Relaxed structures: InN

In InN, a fraction x of the In atoms was replaced by Al. Every composition used one cell of 12 atoms with 6 of these sites, and the atoms and the lattice relaxed.

AlInN2 (Cm), relaxed in PBE (Quantum ESPRESSO):
{"group": "Cm", "cell": {"a": 5.803, "b": 10.015, "c": 5.385, "beta": 90.0}, "sites": [["Al", "2a", 0.1757, 0.5, 0.0027], ["Al", "4b", 0.3305, 0.3378, 0.5012], ["In", "2a", 0.3441, 0, 0.5051], ["In", "4b", 0.1597, 0.1717, 0.0033], ["N", "2a", 0.204, 0.5, 0.6442], ["N", "2a", 0.3633, 0, 0.0989], ["N", "4b", 0.1493, 0.1841, 0.5967], ["N", "4b", 0.317, 0.3497, 0.1483]]}
